Relaxed structures: Pt2CuAl

Films of Pt2CuAl with (100) faces were cut to different thicknesses. Each has the bulk's composition, and bare surfaces. Indices refer to the conventional cell of the ordered crystal (I4/mmm). On the tetragonal axes of the simpler crystal in which Al and Cu aren't told apart, (100) is of the type {110}. The in-plane lattice was held at the bulk's, and all atoms relaxed.

Pt2CuAl (I4/mmm), relaxed in SOGGA (VASP):
{"group": "I4/mmm", "cell": {"a": 3.96, "c": 6.883}, "sites": [["Al", "2b", 0, 0, 0.5], ["Cu", "2a", 0, 0, 0], ["Pt", "4d", 0, 0.5, 0.25]]}

Pt2CuAl (I4/mmm), relaxed in r2SCAN+SOC (our DFT code):
{"group": "I4/mmm", "cell": {"a": 3.993, "c": 6.889}, "sites": [["Al", "2b", 0, 0, 0.5], ["Cu", "2a", 0, 0, 0], ["Pt", "4d", 0, 0.5, 0.25]]}

The (100) surface of Pt2CuAl (I4/mmm), 4.0 Å film, relaxed in r2SCAN (our DFT code):
8
Lattice="4.0053 0 0 0 6.8596 0 0 0 14.988" pbc="T T F"
Cu 2.003 3.43 6.365
Pt 0 1.526 6.524
Pt 0 5.334 6.524
Al 2.003 0 6.694
Al 0 3.43 8.294
Pt 2.003 1.904 8.464
Pt 2.003 4.956 8.464
Cu 0 0 8.623

The (100) surface of Pt2CuAl (I4/mmm), 4.0 Å film, relaxed in PBEsol (our DFT code):
8
Lattice="3.9759 0 0 0 6.8917 0 0 0 14.988" pbc="T T F"
Cu 1.988 3.446 6.386
Pt 0 1.554 6.537
Pt 0 5.338 6.537
Al 1.988 0 6.67
Al 0 3.446 8.318
Pt 1.988 1.892 8.451
Pt 1.988 4.999 8.451
Cu 0 0 8.602

The (100) surface of Pt2CuAl (I4/mmm), 4.0 Å film, relaxed in SOGGA (VASP):
8
Lattice="3.9595 0 0 0 6.8828 0 0 0 14.988" pbc="T T F"
Cu 1.98 3.441 6.393
Pt 0 1.557 6.539
Pt 0 5.325 6.539
Al 1.98 0 6.671
Al 0 3.441 8.317
Pt 1.98 1.884 8.449
Pt 1.98 4.999 8.449
Cu 0 0 8.595

The (100) surface of Pt2CuAl (I4/mmm), 4.0 Å film, relaxed in r2SCAN+SOC (our DFT code):
8
Lattice="3.9932 0 0 0 6.8897 0 0 0 14.988" pbc="T T F"
Cu 1.997 3.445 6.364
Pt 0 1.532 6.534
Pt 0 5.357 6.534
Al 1.997 0 6.691
Al 0 3.445 8.297
Pt 1.997 1.912 8.454
Pt 1.997 4.977 8.454
Cu 0 0 8.624

The (100) surface of Pt2CuAl (I4/mmm), 6.0 Å film, relaxed in r2SCAN (our DFT code):
12
Lattice="4.0053 0 0 0 6.8596 0 0 0 16.9759" pbc="T T F"
Cu 2.003 3.43 6.388
Pt 0 1.662 6.545
Pt 0 5.198 6.545
Al 2.003 0 6.561
Cu 0 0 8.488
Pt 2.003 1.792 8.488
Al 0 3.43 8.488
Pt 2.003 5.067 8.488
Al 2.003 0 10.415
Pt 0 1.662 10.431
Pt 0 5.198 10.431
Cu 2.003 3.43 10.588

The (100) surface of Pt2CuAl (I4/mmm), 6.0 Å film, relaxed in PBEsol (our DFT code):
12
Lattice="3.9759 0 0 0 6.8917 0 0 0 16.9759" pbc="T T F"
Cu 1.988 3.446 6.414
Al 1.988 0 6.561
Pt 0 1.686 6.563
Pt 0 5.205 6.563
Cu 0 0 8.488
Pt 1.988 1.783 8.488
Al 0 3.446 8.488
Pt 1.988 5.108 8.488
Al 1.988 0 10.415
Pt 0 1.686 10.413
Pt 0 5.205 10.413
Cu 1.988 3.446 10.562

The (100) surface of Pt2CuAl (I4/mmm), 6.0 Å film, relaxed in SOGGA (VASP):
12
Lattice="3.9595 0 0 0 6.8828 0 0 0 16.9759" pbc="T T F"
Cu 1.98 3.441 6.426
Al 1.98 0 6.568
Pt 0 1.687 6.568
Pt 0 5.196 6.568
Cu 0 0 8.488
Pt 1.98 1.777 8.488
Al 0 3.441 8.488
Pt 1.98 5.106 8.488
Al 1.98 0 10.408
Pt 0 1.687 10.408
Pt 0 5.196 10.408
Cu 1.98 3.441 10.55

The (100) surface of Pt2CuAl (I4/mmm), 6.0 Å film, relaxed in r2SCAN+SOC (our DFT code):
12
Lattice="3.9932 0 0 0 6.8897 0 0 0 16.9759" pbc="T T F"
Cu 1.997 3.445 6.4
Al 1.997 0 6.559
Pt 0 1.669 6.552
Pt 0 5.221 6.552
Cu 0 0 8.488
Pt 1.997 1.793 8.488
Al 0 3.445 8.488
Pt 1.997 5.097 8.488
Al 1.997 0 10.417
Pt 0 1.669 10.424
Pt 0 5.221 10.424
Cu 1.997 3.445 10.576

The (100) surface of Pt2CuAl (I4/mmm), 8.0 Å film, relaxed in r2SCAN (our DFT code):
16
Lattice="4.0053 0 0 0 6.8596 0 0 0 18.9639" pbc="T T F"
Cu 2.003 3.43 6.427
Al 2.003 0 6.498
Pt 0 1.632 6.528
Pt 0 5.228 6.528
Al 0 3.43 8.415
Cu 0 0 8.501
Pt 2.003 1.737 8.492
Pt 2.003 5.122 8.492
Al 2.003 0 10.549
Pt 0 1.692 10.472
Cu 2.003 3.43 10.463
Pt 0 5.167 10.472
Pt 2.003 1.798 12.436
Pt 2.003 5.061 12.436
Cu 0 0 12.537
Al 0 3.43 12.465

The (100) surface of Pt2CuAl (I4/mmm), 8.0 Å film, relaxed in PBEsol (our DFT code):
16
Lattice="3.9759 0 0 0 6.8917 0 0 0 18.9639" pbc="T T F"
Al 1.988 0 6.508
Cu 1.988 3.446 6.46
Pt 0 1.657 6.555
Pt 0 5.235 6.555
Al 0 3.446 8.434
Cu 0 0 8.508
Pt 1.988 1.734 8.499
Pt 1.988 5.158 8.499
Al 1.988 0 10.53
Pt 0 1.712 10.465
Cu 1.988 3.446 10.456
Pt 0 5.18 10.465
Pt 1.988 1.789 12.409
Pt 1.988 5.102 12.409
Cu 0 0 12.504
Al 0 3.446 12.456

The (100) surface of Pt2CuAl (I4/mmm), 8.0 Å film, relaxed in SOGGA (VASP):
16
Lattice="3.9595 0 0 0 6.8828 0 0 0 18.9639" pbc="T T F"
Al 1.98 0 6.52
Cu 1.98 3.441 6.474
Pt 0 1.661 6.565
Pt 0 5.222 6.565
Al 0 3.441 8.443
Cu 0 0 8.51
Pt 1.98 1.729 8.502
Pt 1.98 5.154 8.502
Al 1.98 0 10.521
Pt 0 1.712 10.461
Cu 1.98 3.441 10.454
Pt 0 5.171 10.461
Pt 1.98 1.781 12.399
Al 0 3.441 12.444
Pt 1.98 5.102 12.399
Cu 0 0 12.49

The (100) surface of Pt2CuAl (I4/mmm), 8.0 Å film, relaxed in r2SCAN+SOC (our DFT code):
16
Lattice="3.9932 0 0 0 6.8897 0 0 0 18.9639" pbc="T T F"
Cu 1.997 3.445 6.443
Al 1.997 0 6.5
Pt 0 1.639 6.539
Pt 0 5.25 6.539
Al 0 3.445 8.415
Cu 0 0 8.51
Pt 1.997 1.735 8.495
Pt 1.997 5.155 8.495
Al 1.997 0 10.549
Pt 0 1.71 10.469
Cu 1.997 3.445 10.454
Pt 0 5.18 10.469
Pt 1.997 1.806 12.425
Pt 1.997 5.084 12.425
Cu 0 0 12.521
Al 0 3.445 12.464

The (100) surface of Pt2CuAl (I4/mmm), 9.9 Å film, relaxed in r2SCAN (our DFT code):
20
Lattice="4.0053 0 0 0 6.8596 0 0 0 20.9519" pbc="T T F"
Cu 2.003 3.43 6.421
Al 2.003 0 6.504
Pt 0 1.607 6.527
Pt 0 5.253 6.527
Al 0 3.43 8.374
Cu 0 0 8.546
Pt 2.003 1.744 8.482
Pt 2.003 5.115 8.482
Al 2.003 0 10.476
Pt 0 1.759 10.476
Cu 2.003 3.43 10.476
Pt 0 5.1 10.476
Cu 0 0 12.406
Pt 2.003 1.744 12.47
Pt 2.003 5.115 12.47
Al 0 3.43 12.578
Al 2.003 0 14.448
Pt 0 1.607 14.425
Pt 0 5.253 14.425
Cu 2.003 3.43 14.531

The (100) surface of Pt2CuAl (I4/mmm), 9.9 Å film, relaxed in PBEsol (our DFT code):
20
Lattice="3.9759 0 0 0 6.8917 0 0 0 20.9519" pbc="T T F"
Al 1.988 0 6.523
Cu 1.988 3.446 6.455
Pt 0 1.64 6.56
Pt 0 5.252 6.56
Al 0 3.446 8.408
Cu 0 0 8.547
Pt 1.988 1.742 8.497
Pt 1.988 5.149 8.497
Al 1.988 0 10.476
Pt 0 1.762 10.476
Cu 1.988 3.446 10.476
Pt 0 5.13 10.476
Cu 0 0 12.405
Pt 1.988 1.742 12.455
Al 0 3.446 12.544
Pt 1.988 5.149 12.455
Al 1.988 0 14.429
Pt 0 1.64 14.392
Pt 0 5.252 14.392
Cu 1.988 3.446 14.497

The (100) surface of Pt2CuAl (I4/mmm), 9.9 Å film, relaxed in SOGGA (VASP):
20
Lattice="3.9595 0 0 0 6.8828 0 0 0 20.9519" pbc="T T F"
Al 1.98 0 6.539
Cu 1.98 3.441 6.471
Pt 0 1.648 6.573
Pt 0 5.235 6.573
Al 0 3.441 8.425
Cu 0 0 8.547
Pt 1.98 1.738 8.504
Pt 1.98 5.145 8.504
Al 1.98 0 10.476
Pt 0 1.756 10.476
Cu 1.98 3.441 10.476
Pt 0 5.127 10.476
Cu 0 0 12.405
Pt 1.98 1.738 12.448
Pt 1.98 5.145 12.448
Al 0 3.441 12.527
Al 1.98 0 14.413
Pt 0 1.648 14.379
Pt 0 5.235 14.379
Cu 1.98 3.441 14.481

The (100) surface of Pt2CuAl (I4/mmm), 9.9 Å film, relaxed in r2SCAN+SOC (our DFT code):
20
Lattice="3.9932 0 0 0 6.8897 0 0 0 20.9519" pbc="T T F"
Cu 1.997 3.445 6.441
Al 1.997 0 6.506
Pt 0 1.605 6.541
Pt 0 5.285 6.541
Al 0 3.445 8.373
Pt 1.997 1.749 8.487
Pt 1.997 5.14 8.487
Cu 0 0 8.559
Al 1.997 0 10.476
Pt 0 1.772 10.476
Cu 1.997 3.445 10.476
Pt 0 5.118 10.476
Cu 0 0 12.393
Pt 1.997 1.749 12.465
Pt 1.997 5.14 12.465
Al 0 3.445 12.579
Al 1.997 0 14.446
Pt 0 1.605 14.411
Pt 0 5.285 14.411
Cu 1.997 3.445 14.511
